Relaxed structures: Na2CN2

Films of Na2CN2 with (010) faces were cut to different thicknesses. Each has the bulk's composition, and bare surfaces. The in-plane lattice was held at the bulk's, and all atoms relaxed.

The (010) surface of Na2CN2 (C2/m), 4.9 Å film, relaxed in HSE06:
10
Lattice="5.5886 -0.0539 0 -1.728 4.7114 0 0 0 15.4734" pbc="T T F"
Na 1.49 0.814 6.524
N 3.715 1.598 6.484
C -0.864 2.356 6.47
N 0.146 3.059 6.484
Na 2.371 3.843 6.524
Na 3.235 1.488 8.949
Na 0.626 3.17 8.949
C 0 0 9.003
N 1.01 0.703 8.989
N 2.851 3.954 8.989

The (010) surface of Na2CN2 (C2/m), 4.9 Å film, relaxed in PBEsol:
10
Lattice="5.476 0.0002 0 -1.647 4.7359 0 0 0 15.4734" pbc="T T F"
Na 1.438 0.853 6.53
N 3.686 1.589 6.495
C -0.823 2.368 6.483
N 0.143 3.147 6.495
Na 2.391 3.883 6.53
Na 3.214 1.515 8.944
Na 0.615 3.221 8.944
C 0 0 8.99
N 0.966 0.779 8.978
N 2.863 3.957 8.978

The (010) surface of Na2CN2 (C2/m), 4.9 Å film, relaxed in r2SCAN:
10
Lattice="5.4391 0.0021 0 -1.6343 4.7418 0 0 0 15.4734" pbc="T T F"
Na 1.415 0.86 6.527
N 3.672 1.584 6.493
C -0.817 2.371 6.48
N 0.133 3.16 6.493
Na 2.39 3.884 6.527
Na 3.207 1.513 8.946
Na 0.598 3.231 8.946
C 0 0 8.993
N 0.95 0.789 8.98
N 2.855 3.955 8.98

The (010) surface of Na2CN2 (C2/m), 9.9 Å film, relaxed in HSE06:
20
Lattice="5.5886 -0.0539 0 -1.728 4.7114 0 0 0 20.4201" pbc="T T F"
C -0.864 2.356 6.449
Na 1.502 0.819 6.505
N 3.716 1.596 6.465
N 0.144 3.061 6.465
Na 2.358 3.839 6.505
C 0 0 8.961
N 1.016 0.693 8.963
Na 3.29 1.508 8.964
Na 0.571 3.15 8.964
N 2.845 3.965 8.963
Na 1.435 0.794 11.456
N 3.709 1.609 11.457
C -0.864 2.356 11.459
N 0.152 3.048 11.457
Na 2.426 3.863 11.456
Na 3.222 1.483 13.915
Na 0.638 3.174 13.915
C 0 0 13.971
N 1.008 0.705 13.955
N 2.852 3.952 13.955

The (010) surface of Na2CN2 (C2/m), 9.9 Å film, relaxed in PBEsol:
20
Lattice="5.476 0.0002 0 -1.647 4.7359 0 0 0 20.4201" pbc="T T F"
Na 1.451 0.857 6.53
N 3.688 1.587 6.495
C -0.823 2.368 6.482
N 0.141 3.15 6.495
Na 2.378 3.879 6.53
C 0 0 8.97
N 0.976 0.765 8.972
Na 3.265 1.534 8.974
Na 0.564 3.202 8.974
N 2.853 3.971 8.972
Na 1.387 0.834 11.446
N 3.676 1.603 11.448
N 0.153 3.133 11.448
Na 2.442 3.902 11.446
C -0.823 2.368 11.45
C 0 0 13.938
N 0.964 0.782 13.925
Na 3.202 1.511 13.89
Na 0.627 3.225 13.89
N 2.865 3.955 13.925

The (010) surface of Na2CN2 (C2/m), 9.9 Å film, relaxed in r2SCAN:
20
Lattice="5.4391 0.0021 0 -1.6343 4.7418 0 0 0 20.4201" pbc="T T F"
Na 1.427 0.863 6.524
N 3.673 1.582 6.49
C -0.817 2.371 6.475
N 0.132 3.161 6.49
Na 2.378 3.881 6.524
C 0 0 8.969
N 0.963 0.772 8.971
Na 3.254 1.533 8.972
Na 0.551 3.211 8.972
N 2.842 3.972 8.971
Na 1.368 0.84 11.448
N 3.659 1.601 11.449
N 0.146 3.143 11.449
Na 2.437 3.903 11.448
C -0.817 2.371 11.451
C 0 0 13.945
N 0.949 0.791 13.93
Na 3.195 1.51 13.896
Na 0.61 3.234 13.896
N 2.856 3.953 13.93

The (010) surface of Na2CN2 (C2/m), 14.8 Å film, relaxed in HSE06:
30
Lattice="5.5886 -0.0539 0 -1.728 4.7114 0 0 0 25.3668" pbc="T T F"
N 3.717 1.596 6.447
C -0.864 2.356 6.431
N 0.144 3.061 6.447
Na 1.502 0.819 6.487
Na 2.358 3.839 6.487
C 0 0 8.943
N 1.016 0.692 8.945
Na 3.291 1.508 8.945
Na 0.57 3.149 8.945
N 2.845 3.965 8.945
Na 1.448 0.799 11.436
N 3.709 1.609 11.438
C -0.864 2.356 11.438
N 0.151 3.049 11.438
Na 2.413 3.859 11.436
C 0 0 13.928
N 1.015 0.693 13.929
Na 3.277 1.503 13.931
Na 0.584 3.154 13.931
N 2.845 3.964 13.929
Na 1.434 0.794 16.422
N 3.709 1.609 16.422
C -0.864 2.356 16.424
N 0.152 3.048 16.422
Na 2.427 3.864 16.422
C 0 0 18.936
N 1.008 0.705 18.92
Na 3.222 1.483 18.88
Na 0.638 3.174 18.88
N 2.853 3.952 18.92

The (010) surface of Na2CN2 (C2/m), 14.8 Å film, relaxed in PBEsol:
30
Lattice="5.476 0.0002 0 -1.647 4.7359 0 0 0 25.3668" pbc="T T F"
Na 1.451 0.857 6.53
N 3.688 1.587 6.495
C -0.823 2.368 6.481
N 0.141 3.15 6.495
Na 2.379 3.879 6.53
C 0 0 8.971
N 0.976 0.765 8.973
Na 3.266 1.534 8.973
Na 0.563 3.202 8.973
N 2.853 3.971 8.973
Na 1.4 0.838 11.446
N 3.677 1.602 11.448
C -0.823 2.368 11.448
N 0.152 3.134 11.448
Na 2.429 3.898 11.446
C 0 0 13.919
N 0.975 0.766 13.919
Na 3.253 1.53 13.921
Na 0.576 3.206 13.921
N 2.854 3.97 13.919
Na 1.386 0.834 16.394
N 3.676 1.603 16.394
C -0.823 2.368 16.396
N 0.153 3.133 16.394
Na 2.443 3.902 16.394
Na 3.202 1.511 18.837
Na 0.627 3.225 18.837
C 0 0 18.885
N 0.964 0.782 18.872
N 2.865 3.955 18.872

The (010) surface of Na2CN2 (C2/m), 14.8 Å film, relaxed in r2SCAN:
30
Lattice="5.4391 0.0021 0 -1.6343 4.7418 0 0 0 25.3668" pbc="T T F"
Na 1.427 0.863 6.521
N 3.673 1.583 6.486
C -0.817 2.371 6.471
N 0.132 3.161 6.486
Na 2.378 3.881 6.521
C 0 0 8.966
N 0.963 0.771 8.968
Na 3.255 1.533 8.968
Na 0.55 3.211 8.968
N 2.842 3.973 8.968
Na 1.38 0.843 11.444
N 3.659 1.601 11.446
C -0.817 2.371 11.446
N 0.146 3.143 11.446
Na 2.425 3.901 11.444
C 0 0 13.921
N 0.963 0.772 13.921
Na 3.242 1.53 13.923
Na 0.563 3.214 13.923
N 2.842 3.972 13.921
Na 1.367 0.84 16.399
N 3.659 1.602 16.399
C -0.817 2.371 16.4
N 0.146 3.142 16.399
Na 2.437 3.904 16.399
Na 3.195 1.51 18.846
Na 0.61 3.233 18.846
C 0 0 18.895
N 0.949 0.79 18.881
N 2.856 3.953 18.881

The (010) surface of Na2CN2 (C2/m), 19.8 Å film, relaxed in HSE06:
40
Lattice="5.5886 -0.0539 0 -1.728 4.7114 0 0 0 30.3135" pbc="T T F"
N 3.716 1.597 6.428
C -0.864 2.356 6.412
N 0.144 3.061 6.428
Na 1.502 0.819 6.469
Na 2.358 3.839 6.469
C 0 0 8.925
N 1.016 0.692 8.926
Na 3.291 1.508 8.926
Na 0.57 3.149 8.926
N 2.844 3.965 8.926
Na 1.448 0.798 11.418
N 3.709 1.609 11.419
C -0.864 2.356 11.42
N 0.151 3.048 11.419
Na 2.413 3.859 11.418
C 0 0 13.91
N 1.016 0.693 13.91
Na 3.278 1.504 13.911
Na 0.583 3.154 13.911
N 2.845 3.965 13.91
Na 1.447 0.798 16.402
N 3.709 1.609 16.403
C -0.864 2.356 16.403
N 0.152 3.048 16.403
Na 2.414 3.859 16.402
C 0 0 18.894
N 1.015 0.693 18.894
Na 3.277 1.503 18.896
Na 0.584 3.154 18.896
N 2.845 3.965 18.894
Na 1.434 0.794 21.387
N 3.708 1.61 21.387
C -0.864 2.356 21.389
N 0.152 3.048 21.387
Na 2.427 3.864 21.387
Na 3.222 1.483 23.845
Na 0.638 3.174 23.845
C 0 0 23.901
N 1.008 0.705 23.885
N 2.852 3.952 23.885

The (010) surface of Na2CN2 (C2/m), 19.8 Å film, relaxed in PBEsol:
40
Lattice="5.476 0.0002 0 -1.647 4.7359 0 0 0 30.3135" pbc="T T F"
Na 1.451 0.857 6.531
N 3.688 1.587 6.495
C -0.823 2.368 6.481
N 0.141 3.15 6.495
Na 2.378 3.879 6.531
C 0 0 8.971
N 0.976 0.765 8.973
Na 3.266 1.534 8.974
Na 0.563 3.202 8.974
N 2.853 3.971 8.973
Na 1.4 0.838 11.446
N 3.677 1.602 11.447
C -0.823 2.368 11.448
N 0.152 3.134 11.447
Na 2.429 3.898 11.446
C 0 0 13.92
N 0.975 0.766 13.92
Na 3.254 1.53 13.921
Na 0.575 3.206 13.921
N 2.854 3.97 13.92
Na 1.399 0.838 16.393
N 3.677 1.602 16.394
C -0.823 2.368 16.394
N 0.152 3.134 16.394
Na 2.43 3.898 16.393
C 0 0 18.866
N 0.975 0.766 18.866
Na 3.253 1.53 18.867
Na 0.576 3.206 18.867
N 2.854 3.97 18.866
Na 1.386 0.834 21.34
N 3.676 1.603 21.341
C -0.823 2.368 21.343
N 0.153 3.133 21.341
Na 2.443 3.902 21.34
C 0 0 23.832
N 0.964 0.782 23.819
Na 3.202 1.511 23.782
Na 0.627 3.225 23.782
N 2.865 3.954 23.819

The (010) surface of Na2CN2 (C2/m), 19.8 Å film, relaxed in r2SCAN:
40
Lattice="5.4391 0.0021 0 -1.6343 4.7418 0 0 0 30.3135" pbc="T T F"
Na 1.427 0.863 6.519
N 3.673 1.583 6.483
C -0.817 2.371 6.469
N 0.132 3.161 6.483
Na 2.378 3.881 6.519
C 0 0 8.964
N 0.963 0.771 8.965
Na 3.255 1.533 8.966
Na 0.55 3.211 8.966
N 2.842 3.973 8.965
Na 1.38 0.843 11.442
N 3.659 1.601 11.443
C -0.817 2.371 11.443
N 0.146 3.143 11.443
Na 2.425 3.901 11.442
C 0 0 13.918
N 0.963 0.771 13.918
Na 3.243 1.53 13.919
Na 0.562 3.214 13.919
N 2.842 3.972 13.918
Na 1.379 0.843 16.394
N 3.659 1.602 16.395
C -0.817 2.371 16.395
N 0.146 3.142 16.395
Na 2.426 3.901 16.394
C 0 0 18.87
N 0.963 0.772 18.871
Na 3.242 1.53 18.871
Na 0.563 3.214 18.871
N 2.842 3.972 18.871
Na 1.367 0.84 21.348
N 3.659 1.602 21.348
C -0.817 2.371 21.35
N 0.146 3.142 21.348
Na 2.437 3.904 21.348
C 0 0 23.845
N 0.949 0.79 23.83
Na 3.195 1.51 23.795
Na 0.61 3.233 23.795
N 2.856 3.953 23.83
